Bi2Nb2Te3Se5 (Pm)

Bi2Nb2Te3Se5 was derived from BiNbTe4 (Pmn21; itself made from WTe2 by substitution) by replacing 62.5% of the Te by Se in an ordered pattern.

The geometry is from PBE+D3(BJ) (GPAW, 500 eV cutoff) under symmetry constraints.

Computing times, on virtual CPUs of a shared server
Method | k-points | One run
PBE+D3(BJ) (GPAW) | 9×4×3 | 3.7 min on 8 CPUs
SCAN (VASP) | 9×4×3 | not given
HSE06 (VASP) | 5×3×2 | not given
One run is the wall time to compute the 12-atom cell from scratch, at fixed geometry with those k-points, plus any analysis of its bands, orbitals and charges, which differs between methods.

The crystal is monoclinic (Pm). Its primitive cell in extended XYZ format, in Å:
12
Lattice="3.729 0 0 0 7.1855 -0.0654 0 -0.1111 12.3622" pbc="T T T"
Nb 1.865 2.749 0.162
Nb 0 4.34 6.449
Te 1.865 4.796 10.561
Te 0 2.133 4.468
Te 0 4.15 1.752
Se 1.865 5.252 4.785
Se 0 1.776 10.879
Se 0 6.27 7.944
Se 1.865 0.853 1.719
Se 1.865 3.08 7.775
Bi 1.865 0.569 6.181
Bi 0 6.469 12.225

Method | Formation energy (eV/atom) | Volume per atom (Å³)
PBE+D3(BJ) | −0.367 | 27.60

It has no band gap in PBE+D3(BJ).